Relaxed structures: MgAg6Zn

In MgAg6Zn, one Mg atom in 4 was replaced by Al or Cd. All runs used one cell of 32 atoms, in which the atoms and the lattice relaxed.

MgAg6Zn (P4/mmm), relaxed in r2SCAN (VASP):
{"group": "P4/mmm", "cell": {"a": 4.088, "c": 8.122}, "sites": [["Ag", "1c", 0.5, 0.5, 0], ["Ag", "1d", 0.5, 0.5, 0.5], ["Ag", "4i", 0, 0.5, 0.2448], ["Mg", "1b", 0, 0, 0.5], ["Zn", "1a", 0, 0, 0]]}

MgAg6Zn (P4/mmm), relaxed in PBEsol (VASP):
{"group": "P4/mmm", "cell": {"a": 4.048, "c": 8.028}, "sites": [["Ag", "1c", 0.5, 0.5, 0], ["Ag", "1d", 0.5, 0.5, 0.5], ["Ag", "4i", 0, 0.5, 0.2445], ["Mg", "1b", 0, 0, 0.5], ["Zn", "1a", 0, 0, 0]]}

Al substituting for Mg in MgAg6Zn (P4/mmm), 1 in 4, relaxed in r2SCAN (VASP):
{"group": "I4/mmm", "cell": {"a": 8.173, "c": 16.147}, "sites": [["Ag", "8f", 0.25, 0.25, 0.25], ["Ag", "8h", 0.2473, 0.2473, 0], ["Ag", "16n", 0, 0.2475, 0.1268], ["Ag", "16n", 0, 0.2512, 0.3729], ["Al", "2a", 0, 0, 0], ["Mg", "2b", 0, 0, 0.5], ["Mg", "4c", 0, 0.5, 0], ["Zn", "4d", 0, 0.5, 0.25], ["Zn", "4e", 0, 0, 0.2526]]}

Al substituting for Mg in MgAg6Zn (P4/mmm), 1 in 4, relaxed in PBEsol (VASP):
{"group": "I4/mmm", "cell": {"a": 8.089, "c": 15.985}, "sites": [["Ag", "8f", 0.25, 0.25, 0.25], ["Ag", "8h", 0.2473, 0.2473, 0], ["Ag", "16n", 0, 0.2476, 0.1269], ["Ag", "16n", 0, 0.251, 0.3727], ["Al", "2a", 0, 0, 0], ["Mg", "2b", 0, 0, 0.5], ["Mg", "4c", 0, 0.5, 0], ["Zn", "4d", 0, 0.5, 0.25], ["Zn", "4e", 0, 0, 0.2521]]}

Cd substituting for Mg in MgAg6Zn (P4/mmm), 1 in 4, relaxed in r2SCAN (VASP):
{"group": "I4/mmm", "cell": {"a": 8.192, "c": 16.243}, "sites": [["Ag", "8f", 0.25, 0.25, 0.25], ["Ag", "8h", 0.2485, 0.2485, 0.5], ["Ag", "16n", 0, 0.2501, 0.3724], ["Ag", "16n", 0, 0.2516, 0.1286], ["Cd", "2a", 0, 0, 0], ["Mg", "2b", 0, 0, 0.5], ["Mg", "4c", 0, 0.5, 0], ["Zn", "4d", 0, 0.5, 0.25], ["Zn", "4e", 0, 0, 0.2511]]}

Cd substituting for Mg in MgAg6Zn (P4/mmm), 1 in 4, relaxed in PBEsol (VASP):
{"group": "I4/mmm", "cell": {"a": 8.11, "c": 16.054}, "sites": [["Ag", "8f", 0.25, 0.25, 0.25], ["Ag", "8h", 0.2487, 0.2487, 0.5], ["Ag", "16n", 0, 0.25, 0.3722], ["Ag", "16n", 0, 0.2514, 0.1285], ["Cd", "2a", 0, 0, 0], ["Mg", "2b", 0, 0, 0.5], ["Mg", "4c", 0, 0.5, 0], ["Zn", "4d", 0, 0.5, 0.25], ["Zn", "4e", 0, 0, 0.2505]]}
